Relaxed structures: VW4O12

One point defect at a time was put into VW4O12: V interstitial; B interstitial. The perfect cell has 34 atoms. Its lattice was held, and the atoms relaxed.

A neutral V interstitial in VW4O12 (I4/mmm), 34-atom cell, spin-polarized, relaxed in r2SCAN:
{"group": "Pmm2", "cell": {"a": 7.263, "b": 7.528, "c": 7.528}, "sites": [["O", "2e", 0.1904, 0, 0.215], ["O", "2e", 0.1905, 0, 0.788], ["O", "2f", 0.3086, 0.5, 0.2901], ["O", "2f", 0.3087, 0.5, 0.7133], ["O", "2g", 0, 0.297, 0.3019], ["O", "2g", 0, 0.2971, 0.7011], ["O", "2h", 0.5, 0.1973, 0.7958], ["O", "2h", 0.5, 0.1976, 0.2068], ["O", "4i", 0.2025, 0.2846, 0.0015], ["O", "4i", 0.3084, 0.2065, 0.5016], ["V", "1a", 0, 0, 0.0015], ["V", "1c", 0.5, 0, 0.5019], ["V", "1d", 0.5, 0.5, 0.5017], ["W", "4i", 0.2473, 0.2514, 0.7553], ["W", "4i", 0.2474, 0.2514, 0.2478]]}

A neutral V interstitial in VW4O12 (I4/mmm), 34-atom cell, spin-polarized, relaxed in PBEsol:
{"group": "Pmm2", "cell": {"a": 7.238, "b": 7.516, "c": 7.516}, "sites": [["O", "2e", 0.1864, 0, 0.7902], ["O", "2e", 0.1864, 0, 0.2129], ["O", "2f", 0.313, 0.5, 0.298], ["O", "2f", 0.313, 0.5, 0.7051], ["O", "2g", 0, 0.2992, 0.3041], ["O", "2g", 0, 0.2992, 0.6991], ["O", "2h", 0.5, 0.1954, 0.7975], ["O", "2h", 0.5, 0.1954, 0.2057], ["O", "4i", 0.2031, 0.2862, 0.0015], ["O", "4i", 0.3124, 0.2002, 0.5015], ["V", "1a", 0, 0, 0.0016], ["V", "1c", 0.5, 0, 0.5017], ["V", "1d", 0.5, 0.5, 0.5015], ["W", "4i", 0.247, 0.2508, 0.2477], ["W", "4i", 0.2471, 0.2508, 0.7553]]}

A neutral B interstitial in VW4O12 (I4/mmm), 34-atom cell, spin-polarized, relaxed in r2SCAN:
{"group": "Pmm2", "cell": {"a": 7.263, "b": 7.528, "c": 7.528}, "sites": [["B", "1c", 0.5, 0, 0.5019], ["O", "2e", 0.1922, 0, 0.7847], ["O", "2e", 0.1923, 0, 0.2182], ["O", "2f", 0.3086, 0.5, 0.7173], ["O", "2f", 0.3087, 0.5, 0.2857], ["O", "2g", 0, 0.2957, 0.3019], ["O", "2g", 0, 0.2958, 0.7013], ["O", "2h", 0.5, 0.205, 0.8018], ["O", "2h", 0.5, 0.2051, 0.2012], ["O", "4i", 0.1977, 0.2805, 0.0015], ["O", "4i", 0.3046, 0.2191, 0.5015], ["V", "1a", 0, 0, 0.0016], ["V", "1d", 0.5, 0.5, 0.5017], ["W", "4i", 0.2486, 0.2512, 0.7543], ["W", "4i", 0.2486, 0.2513, 0.2488]]}
